Relaxed structures: Cu2HgGeS4

The amount of Pt in Cu2HgGeS4 was varied, by putting it in place of one Cu atom in cells of 40 and 16 atoms. In each cell the atoms and the lattice relaxed.

Cu2HgGeS4 (I-42m), relaxed in LDA (GPAW):
{"group": "I-42m", "cell": {"a": 5.408, "c": 10.386}, "sites": [["Cu", "4d", 0, 0.5, 0.25], ["Ge", "2b", 0, 0, 0.5], ["Hg", "2a", 0, 0, 0], ["S", "8i", 0.2281, 0.2281, 0.6371]]}

Cu2HgGeS4 (I-42m), relaxed in r2SCAN+D3(BJ) (our DFT code):
{"group": "I-42m", "cell": {"a": 5.479, "c": 10.426}, "sites": [["Cu", "4d", 0, 0.5, 0.25], ["Ge", "2b", 0, 0, 0.5], ["Hg", "2a", 0, 0, 0], ["S", "8i", 0.2254, 0.2254, 0.6353]]}

Pt substituting for Cu in Cu2HgGeS4 (I-42m), 10% Pt, relaxed in r2SCAN (our DFT code) (doubtful: the cells may differ in a second way, such as a distortion that only some of them made, so their differences needn't come from the stated change):
40
Lattice="2.7478 -8.3178 5.192 8.2524 2.8185 5.2593 -2.7415 8.3792 5.2848" pbc="T T T"
Pt 2.417 -0.117 2
Cu -0.159 2.942 2.732
S 1.251 -1.214 3.763
S 4.307 1.246 3.825
S 1.271 4.305 3.867
Hg 2.785 -2.71 5.201
Ge 0.03 0.052 5.224
Hg 2.85 2.754 5.216
Ge 0.019 5.546 5.243
Ge 5.524 0.055 5.258
Hg -2.563 8.219 5.393
S 4.074 -6.516 6.626
S 1.295 6.773 6.642
S 4.275 -1.206 6.656
S 1.247 1.312 6.653
S 6.739 1.265 6.715
S -1.222 4.338 6.7
S 4.276 4.347 6.687
Cu 5.515 -2.753 7.832
Cu 8.263 0.017 7.931
Cu 2.752 0.056 7.853
Cu 0.018 2.817 7.908
Cu 5.49 2.806 7.882
Cu 2.787 5.609 7.903
S 1.542 -1.548 8.98
S 9.577 -4.029 9.134
S 7.017 -1.52 9.067
S 3.968 1.574 9.099
S 1.534 4.114 9.079
S 6.993 4.088 9.079
S 3.999 7.151 9.126
Ge 8.297 -2.753 10.473
Hg 5.576 0.101 10.461
Ge 2.782 2.889 10.518
Hg 5.539 5.647 10.533
S 9.438 -1.375 11.85
S 7.005 1.65 11.905
S 4.045 4.118 11.935
Cu 8.189 0.099 13.087
Cu 5.55 2.884 13.206

Pt substituting for Cu in Cu2HgGeS4 (I-42m), 10% Pt, relaxed in PBEsol (our DFT code) (doubtful: the cells may differ in a second way, such as a distortion that only some of them made, so their differences needn't come from the stated change):
40
Lattice="2.7136 -8.2554 5.1734 8.1516 2.7841 5.2184 -2.7256 8.3045 5.2565" pbc="T T T"
Pt 2.474 -0.061 2.054
Cu -0.171 2.921 2.727
S 1.244 -1.225 3.724
S 4.185 1.209 3.727
S 1.262 4.264 3.83
Hg 2.732 -2.709 5.165
Ge 0.019 0.027 5.203
Ge 5.441 0.047 5.199
Hg 2.807 2.719 5.18
Ge 0.007 5.505 5.224
Hg -2.499 8.143 5.407
S 4.016 -6.462 6.621
S 4.198 -1.216 6.622
S 1.233 1.308 6.632
S 1.305 6.723 6.623
S 6.664 1.261 6.672
S -1.235 4.29 6.693
S 4.204 4.277 6.653
Cu 5.431 -2.736 7.784
Cu 2.707 0.04 7.802
Cu 5.419 2.764 7.827
Cu 8.145 0.002 7.871
Cu -0.014 2.769 7.87
Cu 2.752 5.528 7.86
S 1.497 -1.521 8.929
S 6.907 -1.507 9
S 3.925 1.534 9.02
S 6.889 4.045 9.003
S 1.48 4.07 9.013
S 3.949 7.06 9.047
S 9.477 -4.044 9.08
Ge 8.189 -2.75 10.41
Hg 5.487 0.087 10.403
Ge 2.743 2.851 10.46
Hg 5.469 5.582 10.462
S 9.32 -1.363 11.804
S 6.876 1.614 11.865
S 3.994 4.096 11.889
Cu 8.07 0.088 13.014
Cu 5.437 2.841 13.148

Pt substituting for Cu in Cu2HgGeS4 (I-42m), 10% Pt, relaxed in r2SCAN+D3(BJ) (our DFT code) (doubtful: the cells may differ in a second way, such as a distortion that only some of them made, so their differences needn't come from the stated change):
40
Lattice="2.7296 -8.2862 5.1537 8.197 2.8057 5.2176 -2.728 8.347 5.2475" pbc="T T T"
Pt 2.423 -0.093 1.988
Cu -0.172 2.938 2.723
S 1.246 -1.21 3.735
S 4.261 1.226 3.773
S 1.263 4.287 3.84
Hg 2.767 -2.707 5.159
Ge 0.029 0.049 5.185
Ge 5.483 0.05 5.211
Hg 2.835 2.739 5.172
Ge 0.018 5.527 5.209
Hg -2.534 8.187 5.365
S 4.04 -6.473 6.582
S 4.239 -1.203 6.607
S 1.237 1.31 6.604
S 4.243 4.324 6.638
S 1.293 6.745 6.601
S 6.692 1.261 6.66
S -1.22 4.327 6.661
Cu 5.471 -2.744 7.77
Cu 2.728 0.056 7.795
Cu 5.448 2.787 7.82
Cu 2.773 5.581 7.849
Cu 8.204 0.019 7.874
Cu 0.009 2.8 7.851
S 1.528 -1.543 8.91
S 6.963 -1.517 8.995
S 3.937 1.565 9.029
S 1.518 4.094 9.008
S 6.941 4.065 9.004
S 9.517 -4.025 9.068
S 3.973 7.117 9.057
Ge 8.24 -2.747 10.392
Hg 5.533 0.096 10.383
Ge 2.762 2.878 10.442
Hg 5.512 5.623 10.456
S 9.368 -1.366 11.76
S 6.948 1.645 11.818
S 4.017 4.108 11.85
Cu 8.124 0.1 12.986
Cu 5.501 2.872 13.112

Pt substituting for Cu in Cu2HgGeS4 (I-42m), 10% Pt, relaxed in HSE06 (our DFT code) (doubtful: the cells may differ in a second way, such as a distortion that only some of them made, so their differences needn't come from the stated change):
40
Lattice="2.7768 -8.3198 5.2525 8.3008 2.8112 5.3283 -2.7426 8.3748 5.3214" pbc="T T T"
Pt 2.453 -0.173 2.029
Cu -0.125 2.923 2.732
S 1.286 -1.19 3.814
S 4.35 1.256 3.924
S 1.274 4.302 3.93
Hg 2.809 -2.694 5.26
Ge 0.046 0.065 5.257
Ge 5.562 0.058 5.329
Hg 2.87 2.773 5.269
Ge 0.02 5.538 5.299
Hg -2.659 8.254 5.371
S 4.115 -6.606 6.673
S 4.315 -1.213 6.699
S 1.275 1.299 6.673
S -1.219 4.321 6.716
S 4.322 4.341 6.729
S 1.32 6.733 6.694
S 6.794 1.255 6.767
Cu 5.562 -2.75 7.931
Cu 2.788 0.05 7.93
Cu 8.33 0.015 8.018
Cu 0.053 2.82 7.966
Cu 5.545 2.803 7.978
Cu 2.843 5.593 8.011
S 1.571 -1.533 9.138
S 9.615 -4.005 9.244
S 7.068 -1.511 9.215
S 4.001 1.568 9.238
S 1.561 4.104 9.212
S 7.045 4.09 9.222
S 4.044 7.157 9.256
Ge 8.35 -2.744 10.593
Hg 5.604 0.103 10.587
Ge 2.799 2.864 10.629
Hg 5.556 5.634 10.648
S 9.532 -1.397 11.947
S 7.096 1.627 11.982
S 4.066 4.083 12.024
Cu 8.295 0.086 13.235
Cu 5.618 2.865 13.311

Pt substituting for Cu in Cu2HgGeS4 (I-42m), 25% Pt, relaxed in r2SCAN (our DFT code):
16
Lattice="-2.7396 2.7693 -5.3349 2.7396 -2.7693 -5.3349 -5.4791 -5.5384 0" pbc="T T T"
S -4.013 -3.991 -9.272
S -1.514 -1.531 -9.208
Pt -2.74 -5.538 -7.989
Cu 0 -2.769 -7.987
Cu -2.74 0 -7.992
S -6.683 -4.315 -6.771
S -1.252 -4.207 -6.773
S 1.253 -1.331 -6.773
S -4.276 -1.224 -6.771
Ge -0.033 -5.495 -5.346
Hg -2.765 -2.699 -5.316
Ge 0.033 -0.044 -5.346
Hg -2.714 2.699 -5.316
S -4.206 -4.317 -3.937
S -1.226 -1.239 -3.873
Cu -2.74 -5.538 -2.69

Pt substituting for Cu in Cu2HgGeS4 (I-42m), 25% Pt, relaxed in PBEsol (our DFT code):
16
Lattice="-2.724 2.7454 -5.3138 2.724 -2.7454 -5.3138 -5.4419 -5.4847 0" pbc="T T T"
S -4.015 -3.972 -9.216
S -1.498 -1.502 -9.146
Cu -2.722 0.002 -7.948
S -6.654 -4.254 -6.754
S -1.252 -4.159 -6.772
S 1.255 -1.329 -6.772
S -4.233 -1.228 -6.754
Ge -0.035 -5.448 -5.321
Hg -2.725 -2.67 -5.303
Ge 0.038 -0.04 -5.321
Hg -2.72 2.673 -5.303
S -4.148 -4.255 -3.902
S -1.223 -1.24 -3.832
Cu -2.719 -5.486 -2.662
Pt -5.443 -2.741 -2.666
Cu -2.722 0.002 -2.663

Pt substituting for Cu in Cu2HgGeS4 (I-42m), 25% Pt, relaxed in LDA (GPAW):
16
Lattice="-2.7003 2.7226 -5.2744 2.7003 -2.7226 -5.2744 -5.3938 -5.4383 0" pbc="T T T"
S -3.985 -3.936 -9.146
S -1.482 -1.486 -9.074
Cu -5.396 -2.717 -7.909
Cu -2.699 0.002 -7.888
S -6.597 -4.216 -6.707
S -1.242 -4.119 -6.724
S 1.246 -1.323 -6.724
S -4.194 -1.219 -6.707
Ge -0.035 -5.399 -5.282
Hg -2.703 -2.648 -5.263
Ge 0.039 -0.043 -5.282
Hg -2.694 2.651 -5.263
S -4.106 -4.221 -3.871
S -1.215 -1.233 -3.799
Pt -5.396 -2.717 -2.651
Cu -2.699 0.002 -2.648

Pt substituting for Cu in Cu2HgGeS4 (I-42m), 25% Pt, relaxed in r2SCAN+D3(BJ) (our DFT code):
16
Lattice="-2.726 2.7571 -5.2968 2.726 -2.7571 -5.2968 -5.45 -5.5122 0" pbc="T T T"
S -3.999 -3.968 -9.206
S -1.506 -1.522 -9.139
Pt -2.725 -5.513 -7.941
Cu 0.001 -2.757 -7.935
Cu -2.726 0.001 -7.933
S -6.647 -4.294 -6.724
S -1.245 -4.184 -6.725
S 1.246 -1.329 -6.725
S -4.254 -1.217 -6.724
Ge -0.034 -5.468 -5.308
Hg -2.752 -2.683 -5.278
Ge 0.035 -0.046 -5.308
Hg -2.699 2.684 -5.278
S -4.176 -4.3 -3.91
S -1.219 -1.234 -3.842
Cu -2.725 -5.513 -2.662

Pt substituting for Cu in Cu2HgGeS4 (I-42m), 25% Pt, relaxed in HSE06 (our DFT code):
16
Lattice="-2.7356 2.7581 -5.3717 2.7356 -2.7581 -5.3717 -5.4949 -5.5397 0" pbc="T T T"
S -4.007 -4.012 -9.358
S -1.522 -1.537 -9.317
Pt -2.753 -5.534 -8.045
Cu -0.006 -2.764 -8.046
Cu -2.742 -0.006 -8.039
S -6.705 -4.31 -6.782
S -1.255 -4.226 -6.793
S 1.243 -1.302 -6.793
S -4.273 -1.241 -6.782
Ge -5.466 -5.567 -5.384
Ge -0.041 -5.5 -5.384
Hg -2.755 -2.723 -5.35
Hg -2.728 2.712 -5.35
S -4.235 -4.297 -3.986
S -1.225 -1.233 -3.945
Cu -2.753 -5.534 -2.709
